Relaxed structures: Ga2SeS

In Ga2SeS, every Ga atom was replaced by Al or In. Each began in the structure of Ga2SeS, and the atoms and the lattice relaxed within its symmetry.

In2SeS (P-6m2), relaxed in PBE+D3(BJ) (Quantum ESPRESSO):
{"group": "P-6m2", "cell": {"a": 3.952, "c": 16.439}, "sites": [["In", "2g", 0, 0, 0.4153], ["In", "2i", "2/3", "1/3", 0.0851], ["S", "2g", 0, 0, 0.1544], ["Se", "2i", "2/3", "1/3", 0.3345]]}
